Tetragonal Sr3Si2O7 from first principles

Sr3Si2O7 was modelled from Sr3Sn2O7 (Cmcm) by replacing Sn by Si.

Method
Structure relaxed by r2SCAN in the program VASP. Also run on that structure: the hybrid HSE06 (VASP). Relaxed separately: PBEsol (Quantum ESPRESSO) and the machine-learned potential SevenNet-0.

Computing times, on virtual CPUs of a shared Intel Xeon server
Method | k-points | One run
r2SCAN (VASP) | 4×4×4 | not given
r2SCAN (GPAW) | 4×4×4 | 39 min on 8 CPUs
PBEsol (Quantum ESPRESSO) | 4×4×4 | not given
HSE06 (VASP) | 2×2×2 | not given
SevenNet-0 | n/a | under 1 s on 1 CPU
One run is the wall time to compute the 24-atom cell from scratch, at fixed geometry with those k-points, plus any analysis of its bands, orbitals and charges, which differs between methods.

Properties
Property | Method and value
Band gap (eV) | r2SCAN gives 4.56, HSE06 gives 5.55, PBEsol gives 3.91
Formation energy (eV/atom) | r2SCAN gives −3.069, PBEsol gives −2.939, SevenNet-0 gives −2.786
Volume per atom (Å³) | r2SCAN gives 11.11, PBEsol gives 10.98, SevenNet-0 gives 11.38
Bulk modulus (GPa) | SevenNet-0 gives 140
Harmonic-mean electron mass (m_e) | r2SCAN gives 0.435
Harmonic-mean hole mass (m_e) | r2SCAN gives 1.27

In r2SCAN the valence edge is mainly O p; the conduction edge is mainly Si s and O s.

Stability
At 0 K, SevenNet-0 finds no imaginary vibration in a supercell of 48 atoms.

Structure
{"space_group": "I4/mmm (No. 139)", "abc_angstrom": [3.69, 3.69, 19.583], "angles": [90, 90, 90], "sites": [["O", "2a", 0, 0, 0], ["O", "8g", 0, 0.5, 0.093], ["O", "4e", 0, 0, 0.1851], ["Sr", "2b", 0, 0, 0.5], ["Sr", "4e", 0, 0, 0.3162], ["Si", "4e", 0, 0, 0.0936]]}

Si has 6 O at 1.79 to 1.84 Å.